Relaxed structures: In6AlAs4Sb3

One point defect at a time was put into In6AlAs4Sb3: As vacancy (site 1 of 4); In vacancy (site 1 of 6); Sb vacancy (next to 1 Al and 3 In). The perfect cell has 42 atoms. Its lattice was held, and the atoms relaxed.

In6AlAs4Sb3 (R3m), relaxed in r2SCAN:
{"group": "R3m", "cell": {"a": 4.419, "c": 75.775}, "sites": [["Al", "3a", 0, 0, 0.5347], ["As", "3a", 0, 0, 0.1415], ["As", "3a", 0, 0, 0.2856], ["As", "3a", 0, 0, 0.4289], ["As", "3a", 0, 0, 0.7164], ["In", "3a", 0, 0, 0.1065], ["In", "3a", 0, 0, 0.2508], ["In", "3a", 0, 0, 0.394], ["In", "3a", 0, 0, 0.6816], ["In", "3a", 0, 0, 0.8192], ["In", "3a", 0, 0, 0.9632], ["Sb", "3a", 0, 0, 0.0006], ["Sb", "3a", 0, 0, 0.5698], ["Sb", "3a", 0, 0, 0.8568]]}

In6AlAs4Sb3 (started in R3m), relaxed in PBEsol (doubtful: it relaxed to a cell whose proportions differ from the given one's by over 8%):
{"group": "Cm", "cell": {"a": 7.622, "b": 4.401, "c": 25.275, "beta": 95.77}, "sites": [["Al", "2a", 0.0347, 0.5, 0.604], ["As", "2a", 0.1414, 0, 0.4246], ["As", "2a", 0.2165, 0.5, 0.1492], ["As", "2a", 0.2857, 0, 0.857], ["As", "2a", 0.4289, 0, 0.2869], ["In", "2a", 0.1066, 0, 0.3197], ["In", "2a", 0.1816, 0.5, 0.0449], ["In", "2a", 0.2509, 0, 0.7527], ["In", "2a", 0.3191, 0.5, 0.4576], ["In", "2a", 0.3941, 0, 0.182], ["In", "2a", 0.4634, 0.5, 0.8897], ["Sb", "2a", 0.0005, 0, 0.0017], ["Sb", "2a", 0.0698, 0.5, 0.7097], ["Sb", "2a", 0.3568, 0.5, 0.5702]]}

A neutral As vacancy (site 1 of 4) in In6AlAs4Sb3 (R3m), 42-atom cell, relaxed in r2SCAN:
41
Lattice="0 -7.6544 0 6.6289 3.8272 0 -2.2096 1.2757 25.2582" pbc="T T T"
In 2.208 -3.759 2.639
In 0.058 -0.034 2.639
In 4.36 -0.033 2.639
As -0.04 -2.574 3.521
As 4.457 -2.574 3.52
As 2.209 1.322 3.521
In -0.014 -2.561 6.18
In 4.433 -2.559 6.178
In 2.21 1.293 6.18
Sb 0 -5.105 7.313
Sb 2.21 -1.276 7.271
Sb 4.421 2.553 7.313
Al 0.001 -5.106 10.004
Al 2.209 -1.275 9.976
Al 4.422 2.552 10.004
Sb 2.211 -3.823 10.877
Sb 0.005 -0.003 10.892
Sb 4.416 -0.003 10.877
In 2.21 -3.825 13.759
In 0.003 -0.002 13.783
In 4.417 -0.002 13.759
As -0.001 -2.563 14.636
As 4.413 -2.548 14.635
As 2.22 1.282 14.636
In 0.001 -2.559 17.319
In 4.415 -2.549 17.318
In 2.216 1.278 17.319
As 0.001 -5.138 18.194
As 2.182 -1.26 18.194
As 4.45 2.568 18.194
In -0.004 -5.183 20.883
In 2.141 -1.236 20.883
In 4.487 2.595 20.883
As 2.206 -3.827 21.601
As 4.417 0.003 21.601
In -0.001 0 23.046
In 2.209 -3.828 24.245
In 4.42 0.001 24.245
Sb 0 -2.271 25.027
Sb -1.97 1.137 25.027
Sb 1.967 1.136 25.027

A neutral As vacancy (site 1 of 4) in In6AlAs4Sb3 (R3m), 42-atom cell, relaxed in PBEsol (doubtful: it relaxed to a cell whose proportions differ from the given one's by over 8%):
41
Lattice="0 -7.6224 0 6.6012 3.8112 0 -2.2004 1.2704 25.147" pbc="T T T"
In 2.2 -3.737 2.619
In 0.064 -0.037 2.619
In 4.336 -0.036 2.619
As -0.045 -2.567 3.495
As 4.445 -2.566 3.493
As 2.201 1.322 3.495
In -0.017 -2.552 6.141
In 4.418 -2.55 6.137
In 2.202 1.291 6.141
Sb 2.201 -1.271 7.231
Sb 0 -5.084 7.283
Sb 4.403 2.542 7.283
Al 2.199 -1.27 9.933
Al 0.001 -5.085 9.968
Al 4.404 2.542 9.968
Sb 2.202 -3.806 10.839
Sb 4.397 -0.004 10.839
Sb 0.006 -0.004 10.856
In 2.201 -3.808 13.708
In 0.004 -0.002 13.735
In 4.398 -0.002 13.708
As -0.001 -2.553 14.578
As 4.394 -2.537 14.576
As 2.211 1.278 14.578
In 0.001 -2.547 17.252
In 4.398 -2.539 17.25
In 2.206 1.273 17.252
As 0.001 -5.114 18.119
As 2.176 -1.256 18.119
As 4.429 2.556 18.119
In -0.007 -5.157 20.794
In 2.137 -1.234 20.795
In 4.463 2.584 20.794
As 2.195 -3.811 21.53
As 4.398 0.005 21.53
In 0.001 -0.001 22.814
In 2.2 -3.811 24.172
In 4.4 0.001 24.172
Sb -0.001 -2.2 24.905
Sb -1.907 1.101 24.906
Sb 1.905 1.1 24.905

A neutral In vacancy (site 1 of 6) in In6AlAs4Sb3 (R3m), 42-atom cell, spin-polarized, relaxed in r2SCAN:
41
Lattice="0 -7.6544 0 6.6289 3.8272 0 -2.2096 1.2757 25.2582" pbc="T T T"
In 2.211 -3.794 2.601
In 0.031 -0.018 2.599
In 4.391 -0.018 2.601
As -0.024 -2.566 3.511
As 4.446 -2.567 3.511
As 2.21 1.304 3.511
In -0.015 -2.561 6.134
In 4.436 -2.561 6.134
In 2.21 1.293 6.134
Sb 0.001 -5.103 7.308
Sb 2.21 -1.276 7.266
Sb 4.42 2.551 7.308
Al 0 -5.103 9.991
Al 2.209 -1.276 9.962
Al 4.419 2.551 9.991
Sb 2.21 -3.822 10.857
Sb 0.004 -0.002 10.858
Sb 4.415 -0.003 10.857
In 2.209 -3.824 13.735
In 0.001 -0.001 13.738
In 4.416 -0.001 13.735
As -0.002 -2.553 14.584
As 4.418 -2.551 14.584
As 2.21 1.279 14.584
In -0.002 -2.55 17.267
In 4.419 -2.551 17.268
In 2.208 1.276 17.267
As -0.001 -5.107 18.101
As 2.204 -1.272 18.101
As 4.423 2.554 18.101
In -0.002 -5.144 20.794
In 2.172 -1.254 20.796
In 4.453 2.573 20.794
As 2.208 -3.827 21.585
As 4.418 0.001 21.585
As -0.003 0.002 21.723
In 2.212 -3.828 24.268
In 4.421 -0.001 24.268
Sb 0.002 -2.029 25.039
Sb -1.751 1.011 25.034
Sb 1.758 1.013 25.039

A neutral In vacancy (site 1 of 6) in In6AlAs4Sb3 (R3m), 42-atom cell, spin-polarized, relaxed in PBEsol (doubtful: it relaxed to a cell whose proportions differ from the given one's by over 8%):
41
Lattice="0 -7.6224 0 6.6012 3.8112 0 -2.2004 1.2704 25.147" pbc="T T T"
In 2.2 -3.77 2.544
In 0.035 -0.02 2.541
In 4.365 -0.021 2.544
As -0.03 -2.557 3.45
As 2.2 1.305 3.45
As 4.43 -2.558 3.451
In -0.017 -2.552 6.072
In 4.42 -2.552 6.072
In 2.202 1.29 6.072
Sb 2.201 -1.271 7.206
Sb 0.002 -5.083 7.256
Sb 4.403 2.54 7.256
Al 0.001 -5.083 9.943
Al 2.2 -1.27 9.908
Al 4.402 2.541 9.943
Sb 2.201 -3.805 10.813
Sb 0.005 -0.003 10.819
Sb 4.396 -0.003 10.813
In 2.199 -3.807 13.69
In 0.001 -0.001 13.699
In 4.397 -0.001 13.69
As -0.003 -2.545 14.539
As 4.398 -2.539 14.54
As 2.202 1.275 14.539
In -0.002 -2.543 17.221
In 4.398 -2.539 17.222
In 2.201 1.273 17.221
As -0.001 -5.091 18.058
As 2.189 -1.264 18.058
As 4.409 2.546 18.058
In -0.001 -5.16 20.749
In 4.468 2.581 20.749
In 2.131 -1.23 20.751
As 2.199 -3.811 21.488
As 4.4 0.001 21.488
As -0.003 0.002 21.807
In 2.203 -3.811 24.163
In 4.402 -0.003 24.163
Sb 0.002 -1.96 24.869
Sb -1.687 0.974 24.863
Sb 1.698 0.978 24.869

A neutral Sb vacancy (next to 1 Al and 3 In) in In6AlAs4Sb3 (R3m), 42-atom cell, relaxed in r2SCAN:
41
Lattice="0 -7.6544 0 6.6289 3.8272 0 -2.2096 1.2757 25.2582" pbc="T T T"
Sb 0.026 0.002 0.015
Sb 4.43 -0.024 0.015
In 2.217 -3.831 2.816
In 0 -0.015 2.882
In 4.432 0.008 2.882
As 0 -2.551 3.727
As 4.411 -2.588 3.704
As 2.237 1.302 3.704
In 4.252 -3.113 6.363
In -0.404 -2.318 6.411
In 2.612 1.701 6.363
Sb -0.1 -5.176 7.147
Sb 2.223 -1.152 7.147
Al -0.006 -5.12 9.794
Al 2.222 -1.262 9.794
Al 4.434 2.543 10.241
Sb 2.18 -3.81 10.726
Sb 0.045 0.014 10.773
Sb 4.429 -0.046 10.773
In 2.213 -3.829 13.632
In 0.002 -0.003 13.659
In 4.423 0 13.659
As 0.007 -2.556 14.488
As 4.419 -2.556 14.486
As 2.213 1.278 14.486
In 0.009 -2.557 17.161
In 4.422 -2.555 17.162
In 2.214 1.275 17.162
As 0.005 -5.106 17.999
As 2.215 -1.279 17.999
As 4.427 2.547 17.995
In 0.012 -5.104 20.671
In 2.216 -1.286 20.671
In 4.423 2.549 20.669
As 2.22 -3.833 21.525
As 0.008 -0.002 21.496
As 4.425 -0.006 21.496
In 0.01 0.003 24.147
In 4.422 -0.01 24.147
In 2.231 -3.84 24.191
Sb -0.002 -2.551 25.228

A neutral Sb vacancy (next to 1 Al and 3 In) in In6AlAs4Sb3 (R3m), 42-atom cell, relaxed in PBEsol (doubtful: it relaxed to a cell whose proportions differ from the given one's by over 8%):
41
Lattice="0 -7.6224 0 6.6012 3.8112 0 -2.2004 1.2704 25.147" pbc="T T T"
Sb 2.187 -3.804 0.054
Sb 0.021 0.009 0.067
Sb 4.403 -0.023 0.067
In 2.201 -3.812 2.931
In -0.007 -0.007 2.95
In 4.403 0.01 2.95
As 4.395 -2.572 3.79
As -0.022 -2.528 3.809
As 2.224 1.291 3.79
In 4.349 -3.128 6.482
In -0.481 -2.263 6.512
In 2.683 1.609 6.482
Sb -0.034 -5.109 7.09
Sb 2.207 -1.227 7.09
Al 0.002 -5.09 9.735
Al 2.208 -1.268 9.735
Al 4.412 2.534 9.874
Sb 2.195 -3.808 10.638
Sb 0.018 0.002 10.654
Sb 4.408 -0.016 10.654
In 2.22 -3.822 13.513
In -0.018 -0.012 13.523
In 4.402 0.021 13.523
As 0.014 -2.549 14.377
As 4.401 -2.529 14.376
As 2.19 1.264 14.376
In 0.006 -2.544 17.04
In 4.402 -2.538 17.041
In 2.199 1.268 17.041
As 0.003 -5.082 17.899
As 2.202 -1.273 17.899
As 4.403 2.54 17.888
In 0.008 -5.079 20.56
In 2.202 -1.278 20.56
In 4.396 2.544 20.553
As 2.203 -3.813 21.436
As 0.001 -0.001 21.4
As 4.402 0 21.4
In 0.002 0 24.04
In 4.401 -0.001 24.04
In 2.207 -3.815 24.092
